Relaxed structures: Sr2AgCu3P4

One point defect at a time was put into Sr2AgCu3P4: Cu-on-P antisite (site 1 of 3); P vacancy (site 2 of 3); Ag interstitial. The perfect cell has 30 atoms. Its lattice was held, and the atoms relaxed.

A neutral Cu-on-P antisite (site 1 of 3) in Sr2AgCu3P4 (P-4m2), 30-atom cell, relaxed in r2SCAN:
{"group": "C222", "cell": {"a": 5.973, "b": 17.917, "c": 9.885}, "sites": [["Ag", "2a", 0, 0, 0], ["Ag", "4g", 0, 0.3306, 0], ["Cu", "2b", 0, 0.5, 0], ["Cu", "2d", 0, 0, 0.5], ["Cu", "4g", 0, 0.1687, 0], ["Cu", "4k", 0.25, 0.25, 0.6112], ["Cu", "8l", 0.227, 0.4164, 0.3776], ["P", "2c", 0, 0.5, 0.5], ["P", "4h", 0, 0.147, 0.5], ["P", "4h", 0, 0.3337, 0.5], ["P", "4k", 0.25, 0.25, 0.8521], ["P", "8l", 0.2474, 0.4171, 0.1431], ["Sr", "4k", 0.25, 0.25, 0.2636], ["Sr", "8l", 0.2485, 0.0846, 0.7493]]}

A neutral Cu-on-P antisite (site 1 of 3) in Sr2AgCu3P4 (P-4m2), 30-atom cell, relaxed in PBEsol (doubtful: it relaxed to a cell whose proportions differ from the given one's by over 8%):
{"group": "C222", "cell": {"a": 5.902, "b": 17.702, "c": 9.779}, "sites": [["Ag", "2a", 0, 0, 0], ["Ag", "4g", 0, 0.3312, 0], ["Cu", "2b", 0, 0.5, 0], ["Cu", "2d", 0, 0, 0.5], ["Cu", "4g", 0, 0.168, 0], ["Cu", "4k", 0.25, 0.25, 0.6126], ["Cu", "8l", 0.2298, 0.4161, 0.3769], ["P", "2c", 0, 0.5, 0.5], ["P", "4h", 0, 0.1512, 0.5], ["P", "4h", 0, 0.3337, 0.5], ["P", "4k", 0.25, 0.25, 0.8535], ["P", "8l", 0.2483, 0.417, 0.1421], ["Sr", "4k", 0.25, 0.25, 0.2623], ["Sr", "8l", 0.2483, 0.0844, 0.7479]]}

A neutral P vacancy (site 2 of 3) in Sr2AgCu3P4 (P-4m2), 30-atom cell, relaxed in r2SCAN:
{"group": "C222", "cell": {"a": 5.973, "b": 17.917, "c": 9.885}, "sites": [["Ag", "2b", 0, 0.5, 0], ["Ag", "4g", 0, 0.1663, 0], ["Cu", "2a", 0, 0, 0], ["Cu", "4g", 0, 0.3313, 0], ["Cu", "4k", 0.25, 0.25, 0.3908], ["Cu", "8l", 0.2331, 0.4141, 0.6184], ["P", "2c", 0, 0.5, 0.5], ["P", "4h", 0, 0.159, 0.5], ["P", "4h", 0, 0.334, 0.5], ["P", "4k", 0.25, 0.25, 0.1459], ["P", "8l", 0.2476, 0.0819, 0.8537], ["Sr", "4k", 0.25, 0.25, 0.7415], ["Sr", "8l", 0.2487, 0.0839, 0.2575]]}

A neutral P vacancy (site 2 of 3) in Sr2AgCu3P4 (P-4m2), 30-atom cell, relaxed in PBEsol (doubtful: it relaxed to a cell whose proportions differ from the given one's by over 8%):
{"group": "C222", "cell": {"a": 5.902, "b": 17.702, "c": 9.779}, "sites": [["Ag", "2b", 0, 0.5, 0], ["Ag", "4g", 0, 0.1664, 0], ["Cu", "2a", 0, 0, 0], ["Cu", "4g", 0, 0.3321, 0], ["Cu", "4k", 0.25, 0.25, 0.3879], ["Cu", "8l", 0.2362, 0.4149, 0.6186], ["P", "2c", 0, 0.5, 0.5], ["P", "4h", 0, 0.1598, 0.5], ["P", "4h", 0, 0.3341, 0.5], ["P", "4k", 0.25, 0.25, 0.1447], ["P", "8l", 0.2476, 0.0821, 0.8548], ["Sr", "4k", 0.25, 0.25, 0.7411], ["Sr", "8l", 0.2491, 0.0839, 0.2578]]}

A neutral Ag interstitial in Sr2AgCu3P4 (P-4m2), 30-atom cell, relaxed in r2SCAN:
31
Lattice="-4.2232 -4.2232 0 -8.4464 4.2232 0 0 0 -9.885" pbc="T T T"
Ag -6.403 2.112 -9.791
Ag -6.445 -2.117 -9.75
Ag -2.137 -2.107 -9.75
Ag -8.514 0 -9.661
Cu -4.361 -4.027 -9.567
Cu -4.222 -0.196 -9.567
P -10.772 -0.022 -8.287
P -6.257 0.021 -8.287
P -2.18 0 -8.322
Sr -4.291 -2.112 -7.178
Sr -8.525 2.101 -7.205
Sr -4.281 2.122 -7.205
Cu -2.18 0 -5.979
Cu -10.675 -0.024 -5.937
Cu -6.354 0.024 -5.937
P -6.348 -2.107 -4.85
P -2.234 -2.116 -4.85
P -8.514 0 -4.885
P -4.224 0.009 -4.837
P -0.135 -0.009 -4.837
P -6.403 2.112 -4.806
Cu -8.439 -2.087 -3.785
Cu -8.59 2.087 -3.785
Cu -4.291 -2.112 -3.7
Cu -8.514 0 -2.505
Sr -11.061 -0.032 -2.386
Sr -5.967 0.032 -2.386
Sr -2.18 0 -2.39
P -8.454 -2.066 -1.412
P -8.575 2.066 -1.412
P -4.291 -2.112 -1.267

A neutral Ag interstitial in Sr2AgCu3P4 (P-4m2), 30-atom cell, relaxed in PBEsol (doubtful: it relaxed to a cell whose proportions differ from the given one's by over 8%):
31
Lattice="-4.173 -4.173 0 -8.3451 4.172 0 0 0 -9.7789" pbc="T T T"
Ag -6.326 2.086 -9.687
Ag -6.343 -2.083 -9.638
Ag -2.137 -2.09 -9.638
Ag -8.413 -0.001 -9.561
Cu -4.305 -4.074 -9.519
Cu -4.175 -0.1 -9.519
P -10.633 -0.024 -8.206
P -6.192 0.022 -8.206
P -2.154 0 -8.248
Sr -4.24 -2.087 -7.128
Sr -8.422 2.074 -7.119
Sr -4.23 2.098 -7.119
Cu -10.543 -0.024 -5.887
Cu -6.283 0.022 -5.887
Cu -2.154 0 -5.94
P -6.275 -2.084 -4.8
P -2.205 -2.089 -4.8
P -8.413 -0.001 -4.817
P -4.175 0 -4.791
P -0.132 -0.001 -4.791
P -6.326 2.086 -4.745
Cu -8.339 -2.076 -3.711
Cu -8.486 2.074 -3.711
Cu -4.24 -2.087 -3.641
Sr -10.924 -0.021 -2.377
Cu -8.413 -0.001 -2.439
Sr -5.901 0.02 -2.377
Sr -2.154 0 -2.369
P -8.471 2.081 -1.352
P -4.181 2.09 -1.352
P -4.24 -2.087 -1.244
